Crystal record: Y3In2Ga3N8 (Cm)

Y3In2Ga3N8 was modelled from Y3In2Al3N8 (Cm; itself made from Y3ScN4 by substitution) by replacing Al by Ga.

How was it computed?
Structure relaxed by PBEsol in our DFT code. Also run on that structure: the hybrid PBE0@PBE (GPAW). Relaxed separately: the machine-learned potential PET-OMAD-S.

Computing times, on virtual CPUs of a shared Intel Xeon (Granite Rapids) server
Method | k-points | One run
PBEsol (our DFT code) | 7×4×7 | 4.6 min on 1 CPU
PBE0@PBE (GPAW) | 4×3×4 | not given
PET-OMAD-S | n/a | under 1 s on 1 CPU
One run is the wall time to compute the 16-atom cell from scratch, at fixed geometry with those k-points, plus any analysis of its bands, orbitals and charges, which differs between methods.

A machine-learned potential finds that this structure, once disturbed, distorts and gains at least 67 meV per atom. The PBE0@PBE k-mesh misses a band edge, which was reached by a step of 0.10 eV along the PBEsol bands.

What does the calculation predict?
Property | Method and value
Band gap (eV) | PBEsol gives 1.14, PBE0@PBE gives 2.72
Formation energy (eV/atom) | PBEsol gives −0.620, PET-OMAD-S gives −0.651
Volume per atom (Å³) | PBEsol gives 12.20, PET-OMAD-S gives 12.21

In PBEsol the gap is indirect; the valence edge is mainly N p.

What is known of its stability?
At 0 K, PBEsol finds no imaginary vibration at the zone centre, though PET-OMAD-S finds it unstable against strain.

Where are the atoms?
The crystal is monoclinic (Cm). Its primitive cell in POSCAR format:
Y3In2Ga3N8
1.0
0 3.2475 0
-0.5672 0 5.6751
10.6029 -1.6238 -0.1399
N Ga Y In
8 3 3 2
Direct
0.5516 0.2054 0.1031
0.1862 0.0491 0.3723
0.9273 0.3067 0.8546
0.3184 0.4409 0.6368
0.0703 0.7268 0.1407
0.6885 0.5604 0.377
0.4333 0.786 0.8666
0.8216 0.9476 0.6432
0.3734 0.1503 0.7467
0.8768 0.6272 0.7535
0.6317 0.8407 0.2633
0.7523 0.2473 0.5046
0.1189 0.3606 0.2379
0.2572 0.7509 0.5144
0.9972 0.9966 0.9945
0.4953 0.5035 0.9907